Computed properties of Hf12TeS3 (P1)

Hf12TeS3 was derived from Zr3Te (I-4) by replacing Zr by Hf, then replacing 75% of the Te by S in an ordered pattern.

Structure relaxed by r2SCAN in a DFT program. Relaxed separately: the hybrid HSE06, PBEsol and the machine-learned potential SevenNet-l3i5.

Computing times, on virtual CPUs of a shared AMD EPYC server
Method | k-points | One run
r2SCAN | 6×6×6 | 3.3 min on 12 CPUs
PBEsol | 6×6×6 | 2.6 min on 8 CPUs
HSE06 | 6×6×6 | 6.9 min on 16 CPUs
SevenNet-l3i5 | n/a | under 1 s on 1 CPU
One run is the wall time to compute the 16-atom cell from scratch, at fixed geometry with those k-points, plus any analysis of its bands, orbitals and charges, which differs between methods.

The formation energy's elemental references include the S8 molecule. HSE06 tends to make a metal's bands too wide and its moments too large, so a GGA is often nearer to measurement. The density of states is a broadened average over interpolated bands, and can be 20% or more from the value at the Fermi level itself.

The crystal is triclinic (P1). Its primitive cell in POSCAR format:
Hf12TeS3
1.0
-5.4796 5.3825 2.6683
5.4743 -5.3566 2.6057
5.5465 5.4236 -2.618
Hf S Te
12 3 1
Direct
0.7813 0.9113 0.1568
0.3639 0.2159 0.13
0.7491 0.6398 0.8536
0.1103 0.2802 0.8971
0.0576 0.561 0.6872
0.6299 0.9352 0.5148
0.8862 0.3692 0.309
0.4193 0.1047 0.4688
0.6836 0.2042 0.9032
0.2249 0.3288 0.5307
0.3036 0.7747 0.1068
0.7812 0.6801 0.4532
0.3201 0.4926 0.2517
0.9268 0.6795 0.168
0.5263 0.7649 0.8132
0.236 0.058 0.756

Formation energy (eV/atom): r2SCAN gives −0.647, HSE06 gives −0.637, PBEsol gives −0.662, SevenNet-l3i5 gives −0.658
Volume per atom (Å³): r2SCAN gives 19.63, HSE06 gives 19.77, PBEsol gives 19.08, SevenNet-l3i5 gives 19.95
Density of states within 0.4 eV of E_F (states/eV per atom): r2SCAN gives 0.62, HSE06 gives 0.47, PBEsol gives 0.70

It has no band gap in r2SCAN, and the states at the Fermi level are mainly Hf d. It has none in HSE06 either.

At 0 K, SevenNet-l3i5 finds no imaginary vibration at the zone centre. Its r2SCAN energy of mixing from Hf3Te and Hf3S in the I-4 structure is +23 meV/atom.